Relaxed structures: W3Cr

Films of W3Cr with (110) faces were cut to different thicknesses. Each has the bulk's composition, and bare surfaces. The in-plane lattice was held at the bulk's, and all atoms relaxed.

W3Cr (Fm-3m), relaxed in r2SCAN (VASP):
{"group": "Fm-3m", "cell": {"a": 6.201}, "sites": [["Cr", "4b", 0, 0, 0.5], ["W", "4a", 0, 0, 0], ["W", "8c", 0.25, 0.25, 0.25]]}

W3Cr (Fm-3m), relaxed in LDA (VASP):
{"group": "Fm-3m", "cell": {"a": 6.124}, "sites": [["Cr", "4b", 0, 0, 0.5], ["W", "4a", 0, 0, 0], ["W", "8c", 0.25, 0.25, 0.25]]}

The (110) surface of W3Cr (Fm-3m), 4.4 Å film, relaxed in r2SCAN (VASP):
8
Lattice="4.3846 0 0 0 6.2008 0 0 0 15.1813" pbc="T T F"
W 2.192 3.1 6.503
W 0 1.517 6.59
W 0 4.683 6.59
Cr 2.192 0 6.716
Cr 0 3.1 8.466
W 2.192 1.583 8.591
W 2.192 4.618 8.591
W 0 0 8.678

The (110) surface of W3Cr (Fm-3m), 4.4 Å film, relaxed in PBEsol (GPAW):
8
Lattice="4.3616 0 0 0 6.1683 0 0 0 15.1813" pbc="T T F"
W 2.181 3.084 6.516
W 0 1.518 6.587
W 0 4.651 6.587
Cr 2.181 0 6.723
Cr 0 3.084 8.459
W 2.181 1.567 8.594
W 2.181 4.602 8.594
W 0 0 8.665

The (110) surface of W3Cr (Fm-3m), 6.5 Å film, relaxed in r2SCAN (VASP):
12
Lattice="4.3846 0 0 0 6.2008 0 0 0 17.3626" pbc="T T F"
W 0 1.525 6.543
W 2.192 3.1 6.522
W 0 4.675 6.543
Cr 2.192 0 6.637
W 0 0 8.681
W 2.192 1.577 8.681
Cr 0 3.1 8.681
W 2.192 4.624 8.681
Cr 2.192 0 10.726
W 0 1.525 10.819
W 2.192 3.1 10.84
W 0 4.675 10.819

The (110) surface of W3Cr (Fm-3m), 6.5 Å film, relaxed in PBEsol (GPAW):
12
Lattice="4.3616 0 0 0 6.1683 0 0 0 17.3626" pbc="T T F"
W 2.181 3.084 6.536
Cr 2.181 0 6.646
W 0 1.521 6.555
W 0 4.647 6.555
W 0 0 8.681
W 2.181 1.565 8.681
Cr 0 3.084 8.681
W 2.181 4.603 8.681
Cr 2.181 0 10.717
W 0 1.521 10.807
W 2.181 3.084 10.827
W 0 4.647 10.807

The (110) surface of W3Cr (Fm-3m), 8.7 Å film, relaxed in r2SCAN (VASP):
16
Lattice="4.3846 0 0 0 6.2008 0 0 0 19.5439" pbc="T T F"
W 0 1.527 6.545
W 2.192 3.1 6.494
W 0 4.674 6.545
Cr 2.192 0 6.644
Cr 0 3.1 8.633
W 0 0 8.694
W 2.192 1.563 8.653
W 2.192 4.638 8.653
Cr 2.192 0 10.911
W 0 1.537 10.891
W 2.192 3.1 10.85
W 0 4.663 10.891
Cr 0 3.1 12.9
W 0 0 13.049
W 2.192 1.574 12.999
W 2.192 4.627 12.999

The (110) surface of W3Cr (Fm-3m), 8.7 Å film, relaxed in PBEsol (GPAW):
16
Lattice="4.3616 0 0 0 6.1683 0 0 0 19.5439" pbc="T T F"
W 2.181 3.084 6.518
W 0 1.521 6.557
W 0 4.647 6.557
Cr 2.181 0 6.656
Cr 0 3.084 8.649
W 0 0 8.699
W 2.181 1.553 8.663
W 2.181 4.615 8.663
W 2.181 3.084 10.845
Cr 2.181 0 10.895
W 0 1.531 10.881
W 0 4.637 10.881
Cr 0 3.084 12.888
W 0 0 13.025
W 2.181 1.563 12.987
W 2.181 4.605 12.987

The (110) surface of W3Cr (Fm-3m), 8.7 Å film, relaxed in LDA (VASP):
16
Lattice="4.3302 0 0 0 6.1238 0 0 0 19.5439" pbc="T T F"
W 2.165 3.062 6.546
W 0 1.51 6.584
W 0 4.614 6.584
Cr 2.165 0 6.687
W 0 0 8.708
W 2.165 1.542 8.67
Cr 0 3.062 8.657
W 2.165 4.582 8.67
W 2.165 3.062 10.836
Cr 2.165 0 10.887
W 0 1.52 10.873
W 0 4.604 10.873
Cr 0 3.062 12.857
W 0 0 12.998
W 2.165 1.552 12.96
W 2.165 4.572 12.96
